GeFe2O4 (I-42m)

This crystal was built from GeCu2O4 (I-42m; itself made from Cu2SiO4 by substitution) by replacing Cu by Fe.

How was it computed?
The geometry is from PBE (Quantum ESPRESSO, 45 Ry cutoff) under symmetry constraints. Values from the machine-learned potential PET-OMat-S follow a separate relaxation.

Computing times, on virtual CPUs of a shared server
Method | k-points | One run
PBE (Quantum ESPRESSO) | 10×10×10 | 3.1 min on 8 CPUs
PET-OMat-S | n/a | under 1 s on 1 CPU
One run is the wall time to compute the 7-atom cell from scratch, at fixed geometry with those k-points, plus any analysis of its bands, orbitals and charges, which differs between methods.

The density of states is a broadened average over interpolated bands, and can be 20% or more from the value at the Fermi level itself. PBE often misses the gap of magnetic compounds like this one. Bulk GeFe2O4 was computed with parallel spins. At its relaxed geometry under PBE, one antiparallel start ends about 65 meV per magnetic atom lower, so the moment, gap and stability given are not the ground state's.

Where are the atoms?
data_GeFe2O4
_symmetry_space_group_name_H-M 'I-42m'
_symmetry_Int_Tables_number 121
_cell_length_a 5.292
_cell_length_b 5.292
_cell_length_c 6.668
_cell_angle_alpha 90
_cell_angle_beta 90
_cell_angle_gamma 90
loop_
_atom_site_label
_atom_site_fract_x
_atom_site_fract_y
_atom_site_fract_z
O1 0.304 0.304 0.1517
Fe1 0 0.5 0.25
Ge1 0 0 0.5

What does the calculation predict?
Property | Method and value
Formation energy (eV/atom) | PBE gives −1.146
Spin moment per atom (μB) | PBE gives 1.14
Volume per atom (Å³) | PBE gives 13.34, PET-OMat-S gives 14.33
Bulk modulus (GPa) | PET-OMat-S gives 76
Density of states at E_F (states/eV per atom) | PBE gives 0.67

It has no band gap in PBE, and the states at the Fermi level are mainly Fe d.

What has been measured?
A sample of this composition has been made, with a cell that fits Fd-3m (Barton et al., 2014).

What is known of its stability?
At 0 K, PET-OMat-S finds no imaginary vibration in a supercell of 56 atoms.